Computed properties of Cr2WTa3C6 (P3)

Cr2WTa3C6 was derived from VTaC2 (P-6; itself made from TaN by substitution) by replacing 66.7% of the V by Cr in an ordered pattern, then replacing V by W.

Method
We optimised the atoms and lattice with plane-wave PBE in VASP, keeping the symmetry. For comparison we relaxed it with the machine-learned potential SevenNet-0.

Computing times, on virtual CPUs of a shared server
Method | k-points | One run
PBE (VASP) | 7×7×6 | not given
r2SCAN (GPAW) | 7×7×6 | 4.6 min on 8 CPUs
SevenNet-0 | n/a | under 1 s on 1 CPU
One run is the wall time to compute the 12-atom cell from scratch, at fixed geometry with those k-points, plus any analysis of its bands, orbitals and charges, which differs between methods.

The density of states is a broadened average over interpolated bands, and can be 20% or more from the value at the Fermi level itself. The properties listed below are for a state with no moment on Cr. The formation energy's elemental references include diamond-cubic C.

Properties
Formation energy (eV/atom): PBE gives 0.046, SevenNet-0 gives 0.041
Volume per atom (Å³): PBE gives 11.09, SevenNet-0 gives 11.02
Bulk modulus (GPa): SevenNet-0 gives 239
Density of states within 0.4 eV of E_F (states/eV per atom): PBE gives 0.42

It has no band gap in PBE, and the states at the Fermi level are mainly Cr d and Ta d.

Stability
At 0 K, SevenNet-0 finds it unstable, with imaginary vibration in a supercell of 48 atoms (down to 72i cm⁻¹). In PBE it is unstable against its elements.

Structure
data_Cr2WTa3C6
_symmetry_space_group_name_H-M 'P3'
_symmetry_Int_Tables_number 143
_cell_length_a 5.179
_cell_length_b 5.179
_cell_length_c 5.729
_cell_angle_alpha 90
_cell_angle_beta 90
_cell_angle_gamma 120
loop_
_atom_site_label
_atom_site_fract_x
_atom_site_fract_y
_atom_site_fract_z
C1 0.3757 0.0143 0.0072
C2 0.4102 0.0137 0.4941
Cr1 0 0 0.9924
Cr2 0.6667 0.3333 0.252
W1 0.6667 0.3333 0.7554
Ta1 0.3333 0.6667 0.2488
Ta2 0 0 0.4961
Ta3 0.3333 0.6667 0.7513